Computed properties of Ta2Sn2S6TeSe (Cm)

This crystal was derived from NbPtS3Se (Pm; itself made from PtS2 by substitution) by replacing 50% of the Se by Te in an ordered pattern, then replacing Nb by Ta, then replacing Pt by Sn.

Our DFT code relaxed the cell in r2SCAN, with our DFT code's soft PAW datasets, plane waves to 500 eV, Gaussian smearing of 0.1 eV. A copy was also relaxed with the hybrid HSE06 (our DFT code), PBEsol (our DFT code) and the machine-learned potential PET-OMAD-S.

Computing times, on virtual CPUs of a shared AMD EPYC server
Method | k-points | One run
r2SCAN (our DFT code) | 6×6×6 | 3.7 min on 1 CPU
r2SCAN (VASP) | 6×6×6 | not given
PBEsol (our DFT code) | 6×6×6 | 2.3 min on 1 CPU
HSE06 (our DFT code) | 6×6×6 | 90 s on 12 CPUs
PET-OMAD-S | n/a | under 1 s on 1 CPU
One run is the wall time to compute the 12-atom cell from scratch, at fixed geometry with those k-points, plus any analysis of its bands, orbitals and charges, which differs between methods.

The formation energy's elemental references include the S8 molecule. HSE06 tends to make a metal's bands too wide and its moments too large, so a GGA is often nearer to measurement. The density of states is a broadened average over interpolated bands, and can be 20% or more from the value at the Fermi level itself.

Monoclinic, Cm (No. 8), with a = 12.764 Å, b = 7.331 Å, c = 9.091 Å, β = 133.3°
S 4b (0.0012, 0.251, 0.790), 2a (0.7216, 0, 0.673), 2a (0.2170, 0, 0.660), 4b (0.4882, 0.256, 0.194)
Te 2a (0.3135, 0, 0.354)
Se 2a (0.7876, 0, 0.347)
Ta 4b (0.2304, 0.256, 0.500)
Sn 2a (0.0156, 0, 0.999), 2a (0.5050, 0, 0.996)

Property | Method and value
Formation energy (eV/atom) | r2SCAN gives −0.726, HSE06 gives −0.666, PBEsol gives −0.633, PET-OMAD-S gives −0.635
Volume per atom (Å³) | r2SCAN gives 25.81, HSE06 gives 27.54, PBEsol gives 24.29, PET-OMAD-S gives 23.83
Bulk modulus (GPa) | PET-OMAD-S gives 21
Density of states within 0.4 eV of E_F (states/eV per atom) | r2SCAN gives 0.28, HSE06 gives 0.24, PBEsol gives 0.31

It has no band gap in r2SCAN, and the states at the Fermi level are mainly Ta d and S p. It has none in HSE06 either.

At 0 K, PET-OMAD-S finds no imaginary vibration at the zone centre.